La4BiSbS4 (P4/mmm)

La4BiSbS4 was built from Gd2BiO2 (I4/mmm) by making a 1 + 1 superlattice of Bi and Sb (100) planes, then replacing O by S, then replacing Gd by La.

Method
We optimised the atoms and lattice with plane-wave PBEsol in our DFT code, keeping the symmetry. We then ran the hybrid HSE06 (our DFT code) on the result. For comparison we relaxed it with the machine-learned potential MACE-MPA-0.

Computing times, on virtual CPUs of a shared AMD EPYC server
Method | k-points | One run
PBEsol (our DFT code) | 8×8×3 | 48 s on 1 CPU
HSE06 (our DFT code) | 8×8×3 | 2.3 min on 8 CPUs
MACE-MPA-0 | n/a | under 1 s on 1 CPU
One run is the wall time to compute the 10-atom cell from scratch, at fixed geometry with those k-points, plus any analysis of its bands, orbitals and charges, which differs between methods.

A machine-learned potential finds that this structure, once disturbed, distorts and gains at least 146 meV per atom. The formation energy's elemental references include the S8 molecule. HSE06 tends to make a metal's bands too wide and its moments too large, so a GGA is often nearer to measurement. The density of states is a broadened average over interpolated bands, and can be 20% or more from the value at the Fermi level itself.

Structure
The crystal is tetragonal (P4/mmm). Its primitive cell in POSCAR format:
La4BiSbS4
1.0
0 0 -4.5388
0 -4.5388 0
-14.3359 0 0
S La Sb Bi
4 4 1 1
Direct
0 0.5 0.2475
0.5 0 0.7525
0 0.5 0.7525
0.5 0 0.2475
0 0 0.3552
0.5 0.5 0.8615
0 0 0.6448
0.5 0.5 0.1385
0 0 0
0.5 0.5 0.5

Properties
Method | Formation energy (eV/atom) | Volume per atom (Å³) | Density of states at E_F (states/eV per atom) | Highest phonon at Γ (cm⁻¹)
PBEsol | −1.487 | 29.53 | 0.74 | 308
HSE06 | n/a | n/a | 0.48 | n/a
MACE-MPA-0 | −1.529 | 30.40 | n/a | 280

It has no band gap in PBEsol, and the states at the Fermi level are mainly Sb p and Bi p. It has none in HSE06 either. OFR2 in the program VASP has no result, as it failed a test of convergence.

Stability
At 0 K, PBEsol finds a vibration that is very soft or unstable.